Relaxed structures: AgCu8

The crystal structure of AgCu8 was changed from I4/mmm to C2/m, P-31m or R-3. The composition was held, and the atoms and the lattice relaxed within each structure's symmetry.

AgCu8 (I4/mmm), relaxed in r2SCAN (VASP):
{"group": "I4/mmm", "cell": {"a": 2.648, "c": 31.208}, "sites": [["Ag", "2a", 0, 0, 0], ["Cu", "4e", 0, 0, 0.1171], ["Cu", "4e", 0, 0, 0.2234], ["Cu", "4e", 0, 0, 0.3298], ["Cu", "4e", 0, 0, 0.436]]}

AgCu8 (I4/mmm), relaxed in PBEsol (VASP):
{"group": "I4/mmm", "cell": {"a": 2.624, "c": 31.318}, "sites": [["Ag", "2a", 0, 0, 0], ["Cu", "4e", 0, 0, 0.1166], ["Cu", "4e", 0, 0, 0.2233], ["Cu", "4e", 0, 0, 0.3301], ["Cu", "4e", 0, 0, 0.4368]]}

AgCu8 (C2/m), relaxed in PBEsol (VASP):
{"group": "C2/m", "cell": {"a": 10.925, "b": 3.619, "c": 5.741, "beta": 108.33}, "sites": [["Ag", "2a", 0, 0, 0], ["Cu", "4i", 0.0574, 0.5, 0.3438], ["Cu", "4i", 0.1127, 0, 0.6602], ["Cu", "4i", 0.1725, 0.5, 0.9998], ["Cu", "4i", 0.2256, 0, 0.3385]]}

AgCu8 (P-31m), relaxed in PBEsol (VASP):
{"group": "P-31m", "cell": {"a": 4.46, "c": 6.265}, "sites": [["Ag", "1a", 0, 0, 0], ["Cu", "2c", "1/3", "2/3", 0], ["Cu", "6k", 0, 0.3397, 0.3387]]}

AgCu8 (R-3), relaxed in PBEsol (VASP):
{"group": "R-3", "cell": {"a": 4.461, "c": 18.783}, "sites": [["Ag", "3a", 0, 0, 0], ["Cu", "6c", 0, 0, 0.3333], ["Cu", "18f", 0.0007, 0.6594, 0.8871]]}
